Relaxed structures: Ti5Se4

In Ti5Se4, a fraction x of the Se atoms was replaced by S. Every composition used one cell of 9 atoms with 4 of these sites, and the atoms and the lattice relaxed.

Ti5Se4 (I4/m), relaxed in r2SCAN (VASP):
{"group": "I4/m", "cell": {"a": 9.689, "c": 3.496}, "sites": [["Se", "8h", 0.0577, 0.2716, 0], ["Ti", "2a", 0, 0, 0], ["Ti", "8h", 0.1284, 0.8063, 0.5]]}

Ti5Se3S (Cm), relaxed in PBEsol (VASP):
{"group": "Cm", "cell": {"a": 13.438, "b": 3.396, "c": 9.412, "beta": 134.27}, "sites": [["S", "2a", 0.2423, 0.5, 0.8015], ["Se", "2a", 0.0536, 0, 0.3341], ["Se", "2a", 0.2698, 0, 0.2124], ["Se", "2a", 0.4419, 0.5, 0.6639], ["Ti", "2a", 0.13, 0.5, 0.9268], ["Ti", "2a", 0.19, 0.5, 0.3204], ["Ti", "2a", 0.3047, 0, 0.6809], ["Ti", "2a", 0.3681, 0, 0.0606], ["Ti", "2a", 0.4997, 0.5, 0.9995]]}

Ti5Se2S2 (C2/m), relaxed in PBEsol (VASP):
{"group": "C2/m", "cell": {"a": 13.286, "b": 3.366, "c": 9.204, "beta": 133.4}, "sites": [["S", "4i", 0.2459, 0.5, 0.8069], ["Se", "4i", 0.0557, 0, 0.3414], ["Ti", "2a", 0, 0, 0], ["Ti", "4i", 0.132, 0.5, 0.9304], ["Ti", "4i", 0.1915, 0.5, 0.3168]]}

Ti5SeS3 (Cm), relaxed in PBEsol (VASP):
{"group": "Cm", "cell": {"a": 13.227, "b": 3.335, "c": 9.242, "beta": 134.13}, "sites": [["S", "2a", 0.0589, 0, 0.3276], ["S", "2a", 0.2425, 0.5, 0.8058], ["S", "2a", 0.2595, 0, 0.201], ["Se", "2a", 0.443, 0.5, 0.6611], ["Ti", "2a", 0.1327, 0.5, 0.9347], ["Ti", "2a", 0.1902, 0.5, 0.3183], ["Ti", "2a", 0.3002, 0, 0.6749], ["Ti", "2a", 0.3736, 0, 0.0769], ["Ti", "2a", 0.4995, 0.5, 0.9997]]}

Ti5S4 (I4/m), relaxed in PBEsol (VASP):
{"group": "I4/m", "cell": {"a": 9.298, "c": 3.306}, "sites": [["S", "8h", 0.0611, 0.2641, 0], ["Ti", "2a", 0, 0, 0], ["Ti", "8h", 0.1272, 0.8009, 0.5]]}
